Relaxed structures: SrCa2Al

In SrCa2Al, every Al atom was replaced by Zn or Ga. Each began in the structure of SrCa2Al, and the atoms and the lattice relaxed within its symmetry.

SrCa2Al (P4mm), relaxed in optPBE-vdW (VASP):
{"group": "P4mm", "cell": {"a": 3.909, "c": 9.472}, "sites": [["Al", "1b", 0.5, 0.5, 0.2122], ["Ca", "1a", 0, 0, 0.3875], ["Ca", "1b", 0.5, 0.5, 0.6752], ["Sr", "1a", 0, 0, 0.9976]]}

SrCa2Al (P4mm), relaxed in LDA (GPAW):
{"group": "P4mm", "cell": {"a": 3.812, "c": 9.183}, "sites": [["Al", "1b", 0.5, 0.5, 0.2121], ["Ca", "1a", 0, 0, 0.3879], ["Ca", "1b", 0.5, 0.5, 0.6752], ["Sr", "1a", 0, 0, 0.9973]]}

SrCa2Al (P4mm), relaxed in HSE06 (our DFT code):
{"group": "P4mm", "cell": {"a": 3.922, "c": 9.63}, "sites": [["Al", "1b", 0.5, 0.5, 0.2114], ["Ca", "1a", 0, 0, 0.3833], ["Ca", "1b", 0.5, 0.5, 0.6759], ["Sr", "1a", 0, 0, 0.002]]}

SrCa2Zn (P4mm), relaxed in PBEsol (our DFT code):
{"group": "P4mm", "cell": {"a": 3.817, "c": 9.366}, "sites": [["Ca", "1a", 0, 0, 0.3813], ["Ca", "1b", 0.5, 0.5, 0.6767], ["Sr", "1a", 0, 0, 0.0038], ["Zn", "1b", 0.5, 0.5, 0.2107]]}

SrCa2Zn (P4mm), relaxed in LDA (GPAW):
{"group": "P4mm", "cell": {"a": 3.744, "c": 9.192}, "sites": [["Ca", "1a", 0, 0, 0.3807], ["Ca", "1b", 0.5, 0.5, 0.6762], ["Sr", "1a", 0, 0, 0.004], ["Zn", "1b", 0.5, 0.5, 0.2116]]}

SrCa2Zn (P4mm), relaxed in HSE06 (our DFT code):
{"group": "P4mm", "cell": {"a": 3.846, "c": 10.033}, "sites": [["Ca", "1a", 0, 0, 0.3807], ["Ca", "1b", 0.5, 0.5, 0.6785], ["Sr", "1a", 0, 0, 0.0052], ["Zn", "1b", 0.5, 0.5, 0.2081]]}

SrCa2Ga (P4mm), relaxed in PBEsol (our DFT code):
{"group": "P4mm", "cell": {"a": 3.792, "c": 9.499}, "sites": [["Ca", "1a", 0, 0, 0.38], ["Ca", "1b", 0.5, 0.5, 0.6771], ["Ga", "1b", 0.5, 0.5, 0.2103], ["Sr", "1a", 0, 0, 0.0051]]}

SrCa2Ga (P4mm), relaxed in optPBE-vdW (VASP):
{"group": "P4mm", "cell": {"a": 3.848, "c": 9.591}, "sites": [["Ca", "1a", 0, 0, 0.3819], ["Ca", "1b", 0.5, 0.5, 0.6766], ["Ga", "1b", 0.5, 0.5, 0.2113], ["Sr", "1a", 0, 0, 0.0026]]}

SrCa2Ga (P4mm), relaxed in LDA (GPAW):
{"group": "P4mm", "cell": {"a": 3.737, "c": 9.298}, "sites": [["Ca", "1a", 0, 0, 0.3803], ["Ca", "1b", 0.5, 0.5, 0.6766], ["Ga", "1b", 0.5, 0.5, 0.2113], ["Sr", "1a", 0, 0, 0.0043]]}

SrCa2Ga (P4mm), relaxed in HSE06 (our DFT code):
{"group": "P4mm", "cell": {"a": 3.896, "c": 9.599}, "sites": [["Ca", "1a", 0, 0, 0.3774], ["Ca", "1b", 0.5, 0.5, 0.6755], ["Ga", "1b", 0.5, 0.5, 0.2123], ["Sr", "1a", 0, 0, 0.0073]]}
